Crystal record: Be2AlGaSi2As6 (P1)

This crystal was modelled from BeAlSiN3 (Cc) by replacing 50% of the Al by Ga in an ordered pattern, then replacing N by As.

We optimised the atoms and lattice with plane-wave HSE06 in VASP. For comparison we relaxed it with r2SCAN (VASP) and the machine-learned potential MACE-MPA-0.

Computing times, on virtual CPUs of a shared Intel Xeon server
Method | k-points | One run
HSE06 (VASP) | 3×3×3 | not given
r2SCAN (VASP) | 5×5×5 | not given
r2SCAN+D3(BJ) (GPAW) | 5×5×5 | 13 min on 6 CPUs
mTASK (VASP) | 5×5×5 | not given
M05 (VASP) | 3×3×3 | not given
MACE-MPA-0 | n/a | under 1 s on 1 CPU
One run is the wall time to compute the 12-atom cell from scratch, at fixed geometry with those k-points, plus any analysis of its bands, orbitals and charges, which differs between methods. Semilocal runs correct the energies, forces and stresses of HSE06 (VASP) for a coarse k-mesh, and a single run's time leaves them out.

The HSE06 k-mesh is coarse, which can put its gap about 0.05 eV off.

Property | HSE06 | r2SCAN | MACE-MPA-0
Band gap (eV) | 1.67 | 1.29 | n/a
Formation energy (eV/atom) | −0.367 | −0.353 | −0.263
Volume per atom (Å³) | 20.08 | 20.20 | 20.82
Bulk modulus (GPa) | n/a | n/a | 74
Harmonic-mean electron mass (m_e) | 0.379 | 0.381 | n/a
Harmonic-mean hole mass (m_e) | 0.28 | 0.28 | n/a

In HSE06 the gap is indirect; the valence edge is mainly As p. M05 typically makes a semiconductor's gap 0.8 eV too wide. The hybrid M05 in the program VASP disagrees on the band gap, giving 2.38 eV.

At 0 K, MACE-MPA-0 finds no imaginary vibration in a supercell of 48 atoms.

The crystal is triclinic, P1 (No. 1), with a = 6.636 Å, b = 6.638 Å, c = 7.379 Å, α = 90.0°, β = 116.6°, γ = 120.0°. Its sites are Be (0.996, 0.080, 0.996), (0.995, 0.916, 0.494); As (0.076, 0.433, 0.124), (0.076, 0.643, 0.625), (0.411, 0.275, 0.635), (0.412, 0.137, 0.135), (0.785, 0.810, 0.136), (0.785, 0.974, 0.637); Ga (0.344, 0.595, 0.509); Al (0.346, 0.751, 0.010); Si (0.682, 0.426, 0.014), (0.682, 0.256, 0.515).